Computed properties of Mo2TiC3 (I4/mmm)

This crystal was derived from Ta2TiC3 (I4/mmm; itself made from TaC by substitution) by replacing Ta by Mo.

VASP relaxed the cell in r2SCAN, with PBE PAW potentials (C, Ti_sv, Mo_sv), a 520 eV cutoff, Gaussian smearing of 0.1 eV. That geometry also served for RPA@r2SCAN (VASP). A copy was also relaxed with PBEsol (VASP).

Computing times, on virtual CPUs of a shared Intel Xeon server
Method | k-points | One run
r2SCAN (VASP) | 12×12×12 | not given
PBEsol (VASP) | 12×12×12 | not given
RPA@r2SCAN (VASP) | n/a | not given
PBEsol+DMFT (w2dynamics) | 14×14×14 | 19 min on 8 CPUs
One run is the wall time to compute the 6-atom cell from scratch, at fixed geometry with those k-points, plus any analysis of its bands, orbitals and charges, which differs between methods. The RPA's time for a cell covers about twenty starts of its program, on the primitive cell and several k-meshes, which count as one run. DMFT's k-points and times are for primitive cells, which can have fewer atoms, and one run covers its bands and all the iterations of its loop.

The formation energy's elemental references include diamond-cubic C. The RPA's numerical error is about 5 meV per atom in a crystal with a clear gap and 15 in one without, or at times three times that, so it doesn't resolve smaller differences. The density of states is a broadened average over interpolated bands, and can be 20% or more from the value at the Fermi level itself.

Property | r2SCAN | PBEsol | RPA@r2SCAN
Formation energy (eV/atom) | −0.340 | −0.321 | −0.276
Volume per atom (Å³) | 10.29 | 10.05 | n/a
Bulk modulus (GPa) | n/a | 326 | n/a
Density of states at E_F (states/eV per atom) | 0.45 | 0.45 | n/a
Shear modulus (GPa) | n/a | 197 | n/a

It has no band gap in r2SCAN, and the states at the Fermi level are mainly Mo d. Dynamical mean-field theory (PBEsol+DMFT in w2dynamics; U = 3.2 eV and J = 0.53 eV on Mo d; U = 3.7 eV and J = 0.57 eV on Ti d) describes the paramagnet at 600 K. Such results depend on U and J. The paramagnet is a Fermi liquid. It has a mass enhancement of 1.1 and no large unscreened d moment.

At 0 K, PBEsol finds it unstable, with imaginary vibration in a supercell of 12 atoms (down to 41i cm⁻¹), though PBEsol in the program Quantum ESPRESSO finds no imaginary vibration at the zone centre.

The crystal is tetragonal (I4/mmm). Its primitive cell in fractional coordinates:
a, b, c = 3.08, 3.08, 6.865 Å; α, β, γ = 102.96°, 77.04°, 90°
C 0.5 0.5 0
C 0.8336 0.1664 0.3328
C 0.1664 0.8336 0.6672
Ti 0 0 0
Mo 0.6597 0.3403 0.6806
Mo 0.3403 0.6597 0.3194